Relaxed structures: BaMgF4

A uniaxial stress strained BaMgF4 along [010]. Positive strain is tensile. The atoms and the rest of the lattice relaxed, so that the only stress is the imposed one.

BaMgF4 (Cmcm), relaxed in HSE06 (VASP):
{"group": "Cmcm", "cell": {"a": 4.164, "b": 14.518, "c": 5.758}, "sites": [["Ba", "4c", 0, 0.3518, 0.75], ["F", "4a", 0, 0, 0], ["F", "4c", 0, 0.4135, 0.25], ["F", "8f", 0, 0.185, 0.5121], ["Mg", "4c", 0, 0.0896, 0.75]]}

BaMgF4 (Cmcm), +1% uniaxial strain along [010], relaxed in HSE06 (VASP):
{"group": "Cmcm", "cell": {"a": 4.162, "b": 14.671, "c": 5.745}, "sites": [["Ba", "4c", 0, 0.3504, 0.75], ["F", "4a", 0, 0, 0], ["F", "4c", 0, 0.4123, 0.25], ["F", "8f", 0, 0.1844, 0.5125], ["Mg", "4c", 0, 0.0891, 0.75]]}

BaMgF4 (Cmcm), +1% uniaxial strain along [010], relaxed in PBEsol (GPAW):
{"group": "Cmcm", "cell": {"a": 4.152, "b": 14.458, "c": 5.726}, "sites": [["Ba", "4c", 0, 0.3533, 0.75], ["F", "4a", 0, 0, 0], ["F", "4c", 0, 0.413, 0.25], ["F", "8f", 0, 0.1868, 0.5101], ["Mg", "4c", 0, 0.091, 0.75]]}

BaMgF4 (Cmcm), +1% uniaxial strain along [010], relaxed in r2SCAN (VASP):
{"group": "Cmcm", "cell": {"a": 4.137, "b": 14.36, "c": 5.734}, "sites": [["Ba", "4c", 0, 0.3555, 0.75], ["F", "4a", 0, 0, 0], ["F", "4c", 0, 0.415, 0.25], ["F", "8f", 0, 0.1863, 0.5123], ["Mg", "4c", 0, 0.0908, 0.75]]}

BaMgF4 (Cmcm), +2% uniaxial strain along [010], relaxed in HSE06 (VASP):
{"group": "Cmcm", "cell": {"a": 4.16, "b": 14.816, "c": 5.734}, "sites": [["Ba", "4c", 0, 0.3491, 0.75], ["F", "4a", 0, 0, 0], ["F", "4c", 0, 0.4114, 0.25], ["F", "8f", 0, 0.1839, 0.5129], ["Mg", "4c", 0, 0.0886, 0.75]]}

BaMgF4 (Cmcm), +2% uniaxial strain along [010], relaxed in PBEsol (GPAW):
{"group": "Cmcm", "cell": {"a": 4.15, "b": 14.602, "c": 5.716}, "sites": [["Ba", "4c", 0, 0.3519, 0.75], ["F", "4a", 0, 0, 0], ["F", "4c", 0, 0.412, 0.25], ["F", "8f", 0, 0.1863, 0.5107], ["Mg", "4c", 0, 0.0905, 0.75]]}

BaMgF4 (Cmcm), +2% uniaxial strain along [010], relaxed in r2SCAN (VASP):
{"group": "Cmcm", "cell": {"a": 4.134, "b": 14.502, "c": 5.724}, "sites": [["Ba", "4c", 0, 0.3544, 0.75], ["F", "4a", 0, 0, 0], ["F", "4c", 0, 0.4142, 0.25], ["F", "8f", 0, 0.1857, 0.5128], ["Mg", "4c", 0, 0.0903, 0.75]]}

BaMgF4 (Cmcm), +3% uniaxial strain along [010], relaxed in HSE06 (VASP):
{"group": "Cmcm", "cell": {"a": 4.159, "b": 14.961, "c": 5.724}, "sites": [["Ba", "4c", 0, 0.3479, 0.75], ["F", "4a", 0, 0, 0], ["F", "4c", 0, 0.4106, 0.25], ["F", "8f", 0, 0.1833, 0.5133], ["Mg", "4c", 0, 0.0881, 0.75]]}

BaMgF4 (Cmcm), +3% uniaxial strain along [010], relaxed in PBEsol (GPAW):
{"group": "Cmcm", "cell": {"a": 4.149, "b": 14.745, "c": 5.706}, "sites": [["Ba", "4c", 0, 0.3504, 0.75], ["F", "4a", 0, 0, 0], ["F", "4c", 0, 0.4108, 0.25], ["F", "8f", 0, 0.1858, 0.5113], ["Mg", "4c", 0, 0.09, 0.75]]}

BaMgF4 (Cmcm), +3% uniaxial strain along [010], relaxed in r2SCAN (VASP):
{"group": "Cmcm", "cell": {"a": 4.131, "b": 14.644, "c": 5.714}, "sites": [["Ba", "4c", 0, 0.3532, 0.75], ["F", "4a", 0, 0, 0], ["F", "4c", 0, 0.4134, 0.25], ["F", "8f", 0, 0.1851, 0.5133], ["Mg", "4c", 0, 0.0898, 0.75]]}

BaMgF4 (Cmcm), +3% uniaxial strain along [010], other dimensions held, relaxed in HSE06 (VASP):
{"group": "Cmcm", "cell": {"a": 4.164, "b": 14.961, "c": 5.757}, "sites": [["Ba", "4c", 0, 0.3475, 0.75], ["F", "4a", 0, 0, 0], ["F", "4c", 0, 0.4108, 0.25], ["F", "8f", 0, 0.1831, 0.5137], ["Mg", "4c", 0, 0.0879, 0.75]]}

BaMgF4 (Cmcm), +3% uniaxial strain along [010], other dimensions held, relaxed in PBEsol (GPAW):
{"group": "Cmcm", "cell": {"a": 4.154, "b": 14.745, "c": 5.736}, "sites": [["Ba", "4c", 0, 0.35, 0.75], ["F", "4a", 0, 0, 0], ["F", "4c", 0, 0.411, 0.25], ["F", "8f", 0, 0.1856, 0.5118], ["Mg", "4c", 0, 0.0897, 0.75]]}

BaMgF4 (Cmcm), +3% uniaxial strain along [010], other dimensions held, relaxed in r2SCAN (VASP):
{"group": "Cmcm", "cell": {"a": 4.14, "b": 14.644, "c": 5.744}, "sites": [["Ba", "4c", 0, 0.3528, 0.75], ["F", "4a", 0, 0, 0], ["F", "4c", 0, 0.4136, 0.25], ["F", "8f", 0, 0.1849, 0.5136], ["Mg", "4c", 0, 0.0896, 0.75]]}
